Relaxed structures: TiPt3

In TiPt3, one Ti atom in 12 (site 2 of 2) was replaced by Y or Rh. All runs used one cell of 48 atoms, in which the atoms and the lattice relaxed.

Y substituting for Ti (site 2 of 2) in TiPt3 (P63/mmc), 1 in 12, relaxed in r2SCAN:
{"group": "P-62m", "cell": {"a": 9.656, "c": 9.064}, "sites": [["Pt", "3f", 0, 0.167, 0], ["Pt", "3g", 0, 0.5004, 0.5], ["Pt", "6i", 0, 0.8274, 0.2423], ["Pt", "6j", 0.1672, 0.4996, 0], ["Pt", "6k", 0.1703, 0.8284, 0.5], ["Pt", "12l", 0.1663, 0.6641, 0.2492], ["Ti", "2d", "1/3", "2/3", 0.5], ["Ti", "3f", 0, 0.6651, 0], ["Ti", "6i", 0, 0.332, 0.2509], ["Y", "1b", 0, 0, 0.5]]}

Y substituting for Ti (site 2 of 2) in TiPt3 (P63/mmc), 1 in 12, relaxed in PBEsol:
{"group": "P-62m", "cell": {"a": 9.6, "c": 9.014}, "sites": [["Pt", "3f", 0, 0.4997, 0], ["Pt", "3g", 0, 0.8331, 0.5], ["Pt", "6i", 0, 0.1722, 0.2572], ["Pt", "6j", 0.1699, 0.3414, 0], ["Pt", "6k", 0.1673, 0.6676, 0.5], ["Pt", "12l", 0.1664, 0.502, 0.2508], ["Ti", "2c", "1/3", "2/3", 0], ["Ti", "3g", 0, 0.3348, 0.5], ["Ti", "6i", 0, 0.668, 0.2491], ["Y", "1a", 0, 0, 0]]}

Y substituting for Ti (site 2 of 2) in TiPt3 (P63/mmc), 1 in 12, relaxed in r2SCAN+rVV10:
{"group": "P-62m", "cell": {"a": 9.621, "c": 9.034}, "sites": [["Pt", "3f", 0, 0.4996, 0], ["Pt", "3g", 0, 0.8331, 0.5], ["Pt", "6i", 0, 0.1724, 0.2575], ["Pt", "6j", 0.1702, 0.3417, 0], ["Pt", "6k", 0.1673, 0.6677, 0.5], ["Pt", "12l", 0.1663, 0.5021, 0.2508], ["Ti", "2c", "1/3", "2/3", 0], ["Ti", "3g", 0, 0.3349, 0.5], ["Ti", "6i", 0, 0.668, 0.2491], ["Y", "1a", 0, 0, 0]]}

Rh substituting for Ti (site 2 of 2) in TiPt3 (P63/mmc), 1 in 12, spin-polarized, relaxed in r2SCAN:
{"group": "P-62m", "cell": {"a": 9.613, "c": 9.039}, "sites": [["Pt", "3f", 0, 0.1664, 0], ["Pt", "3g", 0, 0.4994, 0.5], ["Pt", "6i", 0, 0.8296, 0.2453], ["Pt", "6j", 0.1669, 0.5004, 0], ["Pt", "6k", 0.1661, 0.8308, 0.5], ["Pt", "12l", 0.1668, 0.6655, 0.2502], ["Rh", "1b", 0, 0, 0.5], ["Ti", "2d", "1/3", "2/3", 0.5], ["Ti", "3f", 0, 0.6692, 0], ["Ti", "6i", 0, 0.3322, 0.2507]]}

Rh substituting for Ti (site 2 of 2) in TiPt3 (P63/mmc), 1 in 12, spin-polarized, relaxed in PBEsol:
{"group": "P-62m", "cell": {"a": 9.555, "c": 8.99}, "sites": [["Pt", "3f", 0, 0.1663, 0], ["Pt", "3g", 0, 0.4994, 0.5], ["Pt", "6i", 0, 0.8307, 0.2462], ["Pt", "6j", 0.1669, 0.5006, 0], ["Pt", "6k", 0.1657, 0.8304, 0.5], ["Pt", "12l", 0.1667, 0.6658, 0.2499], ["Rh", "1b", 0, 0, 0.5], ["Ti", "2d", "1/3", "2/3", 0.5], ["Ti", "3f", 0, 0.6687, 0], ["Ti", "6i", 0, 0.3322, 0.2511]]}

Rh substituting for Ti (site 2 of 2) in TiPt3 (P63/mmc), 1 in 12, spin-polarized, relaxed in r2SCAN+rVV10:
{"group": "P-62m", "cell": {"a": 9.579, "c": 9.009}, "sites": [["Pt", "3f", 0, 0.8337, 0], ["Pt", "3g", 0, 0.5006, 0.5], ["Pt", "6i", 0, 0.1701, 0.2456], ["Pt", "6j", 0.1669, 0.6665, 0], ["Pt", "6k", 0.166, 0.3353, 0.5], ["Pt", "12l", 0.1668, 0.5012, 0.2501], ["Rh", "1b", 0, 0, 0.5], ["Ti", "2d", "1/3", "2/3", 0.5], ["Ti", "3f", 0, 0.3309, 0], ["Ti", "6i", 0, 0.6678, 0.2508]]}
